Relaxed structures: BaAu11Zn

One point defect at a time was put into BaAu11Zn: Au vacancy (next to 10 Au); Au vacancy (next to 11 Au, 1 Ba and 1 Zn); N interstitial. The perfect cell has 26 atoms. Its lattice was held, and the atoms relaxed.

BaAu11Zn (P-1), relaxed in r2SCAN:
{"group": "P-1", "cell": {"a": 5.542, "b": 7.164, "c": 7.247, "alpha": 83.13, "beta": 71.97, "gamma": 67.25}, "sites": [["Au", "1b", 0, 0, 0.5], ["Au", "1c", 0, 0.5, 0], ["Au", "1e", 0.5, 0.5, 0], ["Au", "2i", 0.0348, 0.6438, 0.3506], ["Au", "2i", 0.3031, 0.2185, 0.2332], ["Au", "2i", 0.3229, 0.6441, 0.6494], ["Au", "2i", 0.4777, 0.2181, 0.7675], ["Ba", "1a", 0, 0, 0], ["Zn", "1f", 0.5, 0, 0.5]]}

BaAu11Zn (P-1), relaxed in PBEsol:
{"group": "P-1", "cell": {"a": 5.5, "b": 7.116, "c": 7.149, "alpha": 82.73, "beta": 67.38, "gamma": 70.78}, "sites": [["Au", "1b", 0, 0, 0.5], ["Au", "1c", 0, 0.5, 0], ["Au", "1f", 0.5, 0, 0.5], ["Au", "2i", 0.0238, 0.3519, 0.6465], ["Au", "2i", 0.2989, 0.2303, 0.218], ["Au", "2i", 0.329, 0.6479, 0.6466], ["Au", "2i", 0.4831, 0.769, 0.2186], ["Ba", "1a", 0, 0, 0], ["Zn", "1e", 0.5, 0.5, 0]]}

A neutral Au vacancy (next to 10 Au) in BaAu11Zn (P-1), 26-atom cell, relaxed in r2SCAN:
25
Lattice="2.7708 -6.6068 0.0324 3.2182 0 6.9296 -7.865 0 6.7999" pbc="T T T"
Au 2.821 -4.225 2.357
Au 0.061 -2.33 2.362
Zn 1.604 -0.093 3.38
Au -1.162 0 3.432
Zn -1.157 -6.514 3.517
Au 0.386 -4.277 4.535
Au -2.373 -2.382 4.54
Au 3.314 -5.134 5.207
Au 0.457 -1.497 5.246
Au -4.988 -1.394 5.329
Au -2.325 -5.13 5.408
Ba 5.941 -6.596 6.914
Au 1.833 -3.303 6.913
Ba -2.275 -0.011 6.913
Au -1.045 -3.238 6.965
Au -5.093 -1.477 8.289
Au -2.429 -5.213 8.368
Au 3.208 -5.11 8.581
Au 0.352 -1.473 8.619
Au -2.597 -2.52 9.228
Au 0.484 -4.274 9.33
Au -3.485 0 10.297
Au -4.683 -2.332 11.297
Au -1.602 -4.087 11.398
Au -3.154 -3.368 13.662

A neutral Au vacancy (next to 10 Au) in BaAu11Zn (P-1), 26-atom cell, relaxed in PBEsol:
25
Lattice="2.7498 -6.5985 0.0086 3.1365 0 6.7298 -7.8627 0 6.6954" pbc="T T T"
Au 2.833 -4.24 2.31
Au 0.064 -2.33 2.322
Zn -1.183 -6.554 3.415
Au -1.182 0 3.356
Au 0.322 -4.269 4.399
Au -2.446 -2.358 4.411
Au 3.208 -5.13 5.113
Au 0.398 -1.474 5.141
Au -5.033 -1.424 5.234
Au -2.38 -5.12 5.25
Ba 5.859 -6.59 6.707
Au -6.374 -3.357 6.658
Au 1.762 -3.299 6.725
Ba -2.336 -0.008 6.744
Au -1.102 -3.241 6.759
Au -2.443 -5.175 8.182
Au -5.096 -1.479 8.166
Au 3.125 -5.124 8.309
Au 0.315 -1.468 8.338
Au -2.582 -2.471 9.025
Au 0.407 -4.27 9.087
Zn -6.293 -0.045 10.002
Au -3.545 0 10.069
Au -1.757 -4.128 11.121
Au -4.747 -2.328 11.06

A neutral Au vacancy (next to 11 Au, 1 Ba and 1 Zn) in BaAu11Zn (P-1), 26-atom cell, relaxed in r2SCAN:
25
Lattice="2.7708 -6.6068 0.0324 3.2182 0 6.9296 -7.865 0 6.7999" pbc="T T T"
Ba 2.743 -6.563 0.059
Au 0.043 -2.316 2.405
Au 1.632 -6.558 3.452
Zn -1.149 -6.542 3.455
Zn 1.646 -0.08 3.476
Au -2.247 -2.393 4.433
Au 0.501 -4.223 4.492
Au 3.265 -5.12 5.211
Au -4.993 -1.463 5.205
Au -2.273 -5.182 5.323
Au 0.462 -1.422 5.331
Ba 0.47 -6.601 6.903
Au -3.728 -3.339 6.859
Au -0.951 -3.275 6.936
Au 1.833 -3.302 6.931
Au -5.144 -1.473 8.377
Au -2.368 -5.181 8.485
Au 3.214 -5.088 8.6
Au 0.398 -1.425 8.558
Au 0.425 -4.274 9.334
Au -2.455 -2.396 9.282
Au -3.478 -0.032 10.324
Au -4.78 -2.411 11.166
Au -1.886 -4.272 11.32
Au -3.273 -3.294 13.696

A neutral Au vacancy (next to 11 Au, 1 Ba and 1 Zn) in BaAu11Zn (P-1), 26-atom cell, relaxed in PBEsol:
25
Lattice="2.7498 -6.5985 0.0086 3.1365 0 6.7298 -7.8627 0 6.6954" pbc="T T T"
Ba 2.732 -6.561 0.037
Au 0.054 -2.307 2.361
Zn -1.17 -6.559 3.375
Au 1.595 -6.552 3.353
Au -2.331 -2.358 4.33
Au 0.41 -4.242 4.371
Au 3.171 -5.128 5.11
Au -5.047 -1.464 5.14
Au -2.334 -5.168 5.202
Au 0.401 -1.424 5.192
Ba 0.405 -6.597 6.72
Au -3.756 -3.33 6.73
Au -1 -3.275 6.749
Au 1.762 -3.292 6.736
Au -5.143 -1.448 8.203
Au -2.377 -5.16 8.28
Au 3.13 -5.096 8.33
Au 0.359 -1.42 8.304
Au 0.387 -4.285 9.1
Au -2.432 -2.362 9.084
Zn -6.26 -0.049 10.076
Au -3.548 -0.035 10.097
Au -4.844 -2.434 10.912
Au -2.004 -4.285 11.059
Au -3.36 -3.287 13.401

A neutral N interstitial in BaAu11Zn (P-1), 26-atom cell, relaxed in r2SCAN:
27
Lattice="2.7708 -6.6068 0.0324 3.2182 0 6.9296 -7.865 0 6.7999" pbc="T T T"
Au -0.057 -2.378 2.407
Au 2.709 -4.271 2.462
Au -1.183 0 3.432
Zn 1.617 -0.004 3.548
Au -2.304 -2.336 4.434
Au 0.462 -4.229 4.489
Au -2.259 -5.067 5.148
Au -5.038 -1.531 5.113
Au 0.445 -1.43 5.326
Au 3.197 -5.195 5.365
Au -3.73 -3.303 6.848
Ba -7.784 -0.012 6.796
N -5.115 0 6.832
Ba 0.324 -6.595 6.9
Au -0.974 -3.264 6.914
Au 1.812 -3.303 6.913
Au 4.598 -3.342 6.911
Au 3.178 -5.177 8.5
Au -5.201 -1.54 8.547
Au 0.427 -1.412 8.461
Au -2.421 -5.076 8.583
Au 0.47 -4.254 9.317
Au -2.29 -2.315 9.305
Zn 2.007 -6.603 10.277
Au -3.506 0 10.296
Au -1.952 -4.292 11.321
Au -4.711 -2.353 11.308

A neutral N interstitial in BaAu11Zn (P-1), 26-atom cell, relaxed in PBEsol:
27
Lattice="2.7498 -6.5985 0.0086 3.1365 0 6.7298 -7.8627 0 6.6954" pbc="T T T"
Au 2.721 -4.284 2.404
Au -0.052 -2.352 2.365
Zn 4.312 -6.587 3.445
Au -1.202 0 3.356
Au -2.375 -2.314 4.316
Au 0.397 -4.247 4.356
Au -2.322 -5.059 5.029
Au -5.079 -1.525 5.044
Au 3.118 -5.196 5.241
Au 0.384 -1.434 5.187
Ba 0.276 -6.593 6.717
Au -3.759 -3.299 6.708
Au -1.023 -3.278 6.715
Au 1.741 -3.299 6.725
Au 4.505 -3.321 6.735
Ba -7.793 -0.006 6.699
N -5.134 0 6.704
Au 0.363 -1.403 8.209
Au 3.098 -5.164 8.263
Au -2.438 -5.074 8.372
Au -5.196 -1.539 8.386
Au 0.392 -4.251 9.061
Au -2.318 -2.311 9.078
Zn -0.831 -0.012 10.004
Au -3.565 0 10.068
Au -2.063 -4.287 11.067
Au -4.773 -2.348 11.084
